Crystal record: Cs2ZnCl3F2 (Amm2)

Cs2ZnCl3F2 was built from Cs2ZnF5 (P4/mmm) by replacing 60% of the F by Cl in an ordered pattern.

r2SCAN: meta-GGA DFT (VASP), gave the structure
PBEsol: plane-wave DFT (VASP), relaxed for itself
SevenNet-l3i5: machine-learned potential, relaxed for itself

Computing times, on virtual CPUs of a shared Intel Xeon server
Method | k-points | One run
r2SCAN (VASP) | 6×6×9 | not given
r2SCAN (GPAW) | 6×6×9 | 3.4 min on 8 CPUs
PBEsol (VASP) | 6×6×9 | not given
TM (VASP) | 6×6×9 | not given
SevenNet-l3i5 | n/a | under 1 s on 1 CPU
One run is the wall time to compute the 8-atom cell from scratch, at fixed geometry with those k-points, plus any analysis of its bands, orbitals and charges, which differs between methods.

A machine-learned potential finds that this structure, once disturbed, distorts and gains at least 19 meV per atom. The density of states is a broadened average over interpolated bands, and can be 20% or more from the value at the Fermi level itself.

data_Cs2ZnCl3F2
_symmetry_space_group_name_H-M 'Amm2'
_symmetry_Int_Tables_number 38
_cell_length_a 4.294
_cell_length_b 9.438
_cell_length_c 10.764
_cell_angle_alpha 90
_cell_angle_beta 90
_cell_angle_gamma 90
loop_
_atom_site_label
_atom_site_fract_x
_atom_site_fract_y
_atom_site_fract_z
F1 0.5 0 0.0146
Cl1 0 0.2534 0.002
Cl2 0 0 0.788
F2 0 0 0.1875
Zn1 0 0 0.0079
Cs1 0.5 0.2112 0.2491

At 0 K, SevenNet-l3i5 finds no imaginary vibration in a supercell of 16 atoms.

Property | Method and value
Formation energy (eV/atom) | r2SCAN gives −1.964, PBEsol gives −1.772, SevenNet-l3i5 gives −1.797
Volume per atom (Å³) | r2SCAN gives 27.26, PBEsol gives 26.10, SevenNet-l3i5 gives 29.35
Bulk modulus (GPa) | SevenNet-l3i5 gives 11
Density of states within 0.4 eV of E_F (states/eV per atom) | r2SCAN gives 1.11, PBEsol gives 1.03

It has no band gap in r2SCAN, and the states at the Fermi level are mainly Cl p. Local-orbital LDA in the program SIESTA disagrees on the volume per atom, giving 23.09 Å³. The hybrid HSE06 in the program VASP has no result, as it failed a test of convergence.